Crystal record: Zr3Ru2NbN6 (P3m1)

This crystal was built from Zr3Ti2NbN6 (P3m1; itself made from TiN by substitution) by replacing Ti by Ru.

r2SCAN: meta-GGA DFT (our DFT code), gave the structure
HSE06: hybrid DFT (our DFT code), at the r2SCAN geometry
PBEsol: plane-wave DFT (our DFT code), relaxed for itself
MACE-MPA-0: machine-learned potential, relaxed for itself

Computing times, on virtual CPUs of a shared AMD EPYC server
Method | k-points | One run
r2SCAN (our DFT code) | 12×12×2 | 60 s on 1 CPU
r2SCAN (VASP) | 12×12×2 | not given
PBEsol (our DFT code) | 12×12×2 | 38 s on 1 CPU
r2SCAN+SOC (our DFT code) | 12×12×2 | 4.7 min on 4 CPUs
HSE06 (our DFT code) | 11×11×2 | 1.7 min on 6 CPUs
HSEsol (our DFT code) | 11×11×2 | 84 s on 6 CPUs
MACE-MPA-0 | n/a | under 1 s on 1 CPU
One run is the wall time to compute the 12-atom cell from scratch, at fixed geometry with those k-points, plus any analysis of its bands, orbitals and charges, which differs between methods.

HSE06 tends to make a metal's bands too wide and its moments too large, so a GGA is often nearer to measurement. The density of states is a broadened average over interpolated bands, and can be 20% or more from the value at the Fermi level itself.

The crystal is trigonal, P3m1 (No. 156), with a = 3.256 Å, c = 14.343 Å. Its sites are N 1c (2/3, 1/3, 0.0888), 1a (0, 0, 0.2397), 1b (1/3, 2/3, 0.4041), 1c (2/3, 1/3, 0.5927), 1a (0, 0, 0.7675), 1b (1/3, 2/3, 0.9171); Ru 1b (1/3, 2/3, 0.1534), 1c (2/3, 1/3, 0.8330); Zr 1a (0, 0, 0.0036), 1a (0, 0, 0.4918), 1b (1/3, 2/3, 0.6835); Nb 1c (2/3, 1/3, 0.3251).

At 0 K, PBEsol finds an imaginary vibration in a supercell of 600 atoms, which may only come from too few k-points.

Property | Method and value
Formation energy (eV/atom) | r2SCAN gives −1.074, PBEsol gives −1.061, MACE-MPA-0 gives −0.870
Volume per atom (Å³) | r2SCAN gives 10.97, PBEsol gives 10.67, MACE-MPA-0 gives 11.34
Bulk modulus (GPa) | PBEsol gives 297
Density of states within 0.4 eV of E_F (states/eV per atom) | r2SCAN gives 0.23, HSE06 gives 0.17, PBEsol gives 0.26
Shear modulus (GPa) | PBEsol gives 159
Debye temperature from elasticity (K) | PBEsol gives 652

It has no band gap in r2SCAN, and the states at the Fermi level are mainly Zr d and Nb d. It has none in HSE06 or HSEsol either.